Crystal record: Sr3Ca3Zn2 (P2/m)

This crystal was modelled from Sr3Zn (P4/mmm) by making a 2 + 2 superlattice of Sr and Ca (110) planes, then rearranging the Ca and Sr atoms into a pattern of space group P2/m.

How was it computed?
We optimised the atoms and lattice with plane-wave r2SCAN in VASP, keeping the symmetry. For comparison we relaxed it with PBEsol (VASP) and the machine-learned potential PET-OMat-S.

Computing times, on virtual CPUs of a shared Intel Xeon server
Method | k-points | One run
r2SCAN (VASP) | 6×3×3 | 4.7 min on 16 CPUs
PBEsol (VASP) | 6×3×3 | 2.7 min on 8 CPUs
PET-OMat-S | n/a | under 1 s on 1 CPU
One run is the wall time to compute the 16-atom cell from scratch, at fixed geometry with those k-points, plus any analysis of its bands, orbitals and charges, which differs between methods.

The density of states is a broadened average over interpolated bands, and can be 20% or more from the value at the Fermi level itself. The k-mesh alone can make changes of about 3% in the density of states, so its trend here is hardly resolved.

Where are the atoms?
The crystal is monoclinic, P2/m (No. 10), with a = 10.083 Å, b = 5.450 Å, c = 10.938 Å, β = 90.0°. Its sites are Zn 2m (0.4949, 0, 0.2572), 1h (1/2, 1/2, 1/2), 1e (1/2, 1/2, 0); Ca 2m (0.0101, 0, 0.2559), 2n (0.3229, 1/2, 0.2556), 2m (0.3232, 0, 0.4969); Sr 1f (0, 1/2, 1/2), 1b (0, 1/2, 0), 2n (0.6847, 1/2, 0.2547), 2m (0.3161, 0, 0.0030).

What is known of its stability?
At 0 K, PET-OMat-S finds no imaginary vibration in a supercell of 32 atoms.

What does the calculation predict?
Method | Formation energy (eV/atom) | Volume per atom (Å³) | Bulk modulus (GPa) | Density of states within 0.4 eV of E_F (states/eV per atom)
r2SCAN | −0.088 | 37.57 | n/a | 0.92
PBEsol | −0.077 | 35.49 | n/a | 0.98
PET-OMat-S | −0.100 | 37.55 | 18 | n/a

It has no band gap in r2SCAN, and the states at the Fermi level are mainly Ca d, Sr d and Zn p.